CaHoV2O6 (Pc)

The starting structure is Materials Project mp-1041222.

VASP relaxed the atoms and the lattice in PBE+U, with PBE PAW potentials (O, Ca_pv, V_pv, Ho_3), a 520 eV cutoff, Gaussian smearing of 0.05 eV, U = 3.25 eV on V d and 5×4×3 k-points along the computed cell's own vectors. r2SCAN was run once at that geometry, with no U, from the same starting spins. The spins are collinear and spin–orbit coupling is left out, so no moment has an orbital part. An atom's moment is the part within a sphere round it, so the atoms' moments needn't add up to the cell's. In a test, such moments on V to Ni lay typically 0.2 to 0.4 μB from measured ordered moments. In a test, a search of spin orders like the one below ended with antiparallel spins for three in four known antiferromagnets, and with parallel ones for seven in eight ferromagnets.

Computing times, on virtual CPUs of a shared Intel Xeon server
Method | k-points | Work | Runs | Total CPU time
PBE+U (VASP) | 5×4×3 | 1 cell of 20 atoms, relaxed | 8 | 8.9 h
r2SCAN (VASP) | 5×4×3 | 1 cell of 20 atoms, fixed geometry | 1 | 52 min
A total includes any relaxation, mostly from another method's geometry, and further runs for band edges, spin states, other properties or references, whose cells and meshes can differ.

The 4f electrons of Ho are frozen in the core, as in Ho³⁺, so no computed moment includes theirs. By Hund's rules the free ion has 10 μB, from spin and orbit together, and a crystal's field can lower that. The PBE+U formation energy is against the pure elements, each relaxed by the same method but with no U on V. It includes the fitted corrections of Wang et al. (2021) that the Materials Project uses: −0.687 eV for each O and −1.700 eV for each V. In a test on known compounds, such values lay typically 0.05 eV per atom from measured enthalpies, and over 0.18 in one case of ten. It doesn't show whether the crystal is stable against other compounds.

The crystal is monoclinic (Pc). Its 20-atom cell in extended XYZ format, in Å:
20
Lattice="5.3431 0 -0.0736 0 5.5817 0 -5.3493 0 7.7177" pbc="T T T"
O -0.598 4.016 2.005
O -1.045 2.472 7.254
O -1.017 2.493 4.27
O -1.578 5.363 7.254
O -1.57 5.35 4.225
O 3.153 1.202 1.783
O -3.273 1.566 5.864
O 1.629 3.109 3.395
O 1.657 3.088 0.411
O 1.105 0.231 0.366
O 1.096 0.218 3.395
O 0.478 4.379 5.642
Ca -2.6 3.884 5.752
Ca 0.075 1.698 1.894
V 5.339 4.165 -0.072
V 0.005 4.166 3.823
V 2.664 1.417 3.787
V 2.679 1.415 -0.036
Ho -0.121 1.025 5.748
Ho 2.553 4.556 1.889

Spin moments in μB, without the 4f electrons of Ho, in the same order of atoms:
PBE+U: −0.02 −0.01 0.00 −0.01 0.00 −0.03 −0.02 −0.01 0.00 0.00 −0.01 −0.03 0.00 0.00 1.82 1.07 1.82 1.07 0.00 0.00
r2SCAN: −0.02 −0.01 0.00 −0.01 0.00 −0.03 −0.02 −0.01 0.00 0.00 −0.01 −0.03 0.00 0.00 1.68 1.18 1.68 1.18 0.01 0.01

Property | Method and value
Net spin moment of the 20-atom cell, without the 4f electrons of Ho | PBE+U gives 6.00 μB, r2SCAN gives 6.00 μB
Formation energy | PBE+U gives −3.131 eV/atom
Volume | PBE+U gives 11.40 Å³ per atom

In PBE+U the state given has parallel spins, and a gap at the computed k-points. Its spins started with sizes of 3 μB on V. The crystal was first relaxed from a start with parallel spins, and two other patterns of signs were then tried at that geometry. The first state is the one given. The nearest other had antiparallel spins that cancel, and lay 2 meV per atom of V above it. So small a difference leaves the true order open. The relaxation kept the symmetry of the atoms and their starting spins. Any distortions of under 0.02 Å were then averaged out.